Tetragonal MnNi2Cu from first principles

The starting structure is a calculated one from the Alexandria database (agm002288732).

The geometry is from PBEsol (420 eV cutoff) under symmetry constraints. Single-point runs followed with the hybrid HSE06. Values from the machine-learned potential PET-OMat-S follow a separate relaxation.

Computing times, on virtual CPUs of a shared Intel Xeon server
Method | k-points | One run
PBEsol | 14×14×14 | 2.5 min on 1 CPU
r2SCAN | 14×14×14 | 66 s on 2 CPUs
HSE06 | 13×13×13 | 65 s on 16 CPUs
HSEsol | 13×13×13 | 60 s on 16 CPUs
PET-OMat-S | n/a | under 1 s on 1 CPU
PBEsol+DMFT (w2dynamics) | 10×10×10 | not given
One run is the wall time to compute the 4-atom cell from scratch, at fixed geometry with those k-points, plus any analysis of its bands, orbitals and charges, which differs between methods. DMFT's k-points and times are for primitive cells, which can have fewer atoms, and one run covers its bands and all the iterations of its loop.

The formation energy's elemental references include antiferromagnetic fcc Mn. HSE06 tends to make a metal's bands too wide and its moments too large, so a GGA is often nearer to measurement. The density of states is a broadened average over interpolated bands, and can be 20% or more from the value at the Fermi level itself. Bulk MnNi2Cu was computed with parallel spins. At its relaxed geometry under PBEsol, one antiparallel start ends within 15 meV per magnetic atom, so the true order is left open.

Property | Method and value
Formation energy (eV/atom) | PBEsol gives −0.017, PET-OMat-S gives −0.063
Spin moment per atom (μB) | PBEsol gives 0.96, HSE06 gives 1.23
Volume per atom (Å³) | PBEsol gives 11.02, PET-OMat-S gives 11.48
Bulk modulus (GPa) | PBEsol gives 187, PET-OMat-S gives 81
Density of states at E_F (states/eV per atom) | PBEsol gives 0.90, HSE06 gives 0.34
Shear modulus (GPa) | PBEsol gives 85, PET-OMat-S gives 73

It has no band gap in PBEsol, and the states at the Fermi level are mainly Ni d and Mn d. It has none in HSE06 or HSEsol either. Dynamical mean-field theory (PBEsol+DMFT in w2dynamics; U = 6 eV and J = 0.76 eV on Mn d; U = 8.5 eV and J = 0.93 eV on Ni d) describes the paramagnet at 600 K. Such results depend on U and J. The paramagnet is a bad metal, in which d electrons of Mn scatter too strongly to form quasiparticles, so it has no mass enhancement. It has unscreened d moments of up to 3.3 μB.

At 0 K, PBEsol finds no imaginary vibration at the zone centre.

The crystal is tetragonal (I4/mmm). Its primitive cell in JSON:
{"lattice_angstrom": [[-1.797, 1.797, 3.4129], [1.797, -1.797, 3.4129], [1.797, 1.797, -3.4129]], "species": ["Mn", "Ni", "Ni", "Cu"], "fractional": [[0.0, 0.0, 0.0], [0.75, 0.25, 0.5], [0.25, 0.75, 0.5], [0.5, 0.5, 0.0]]}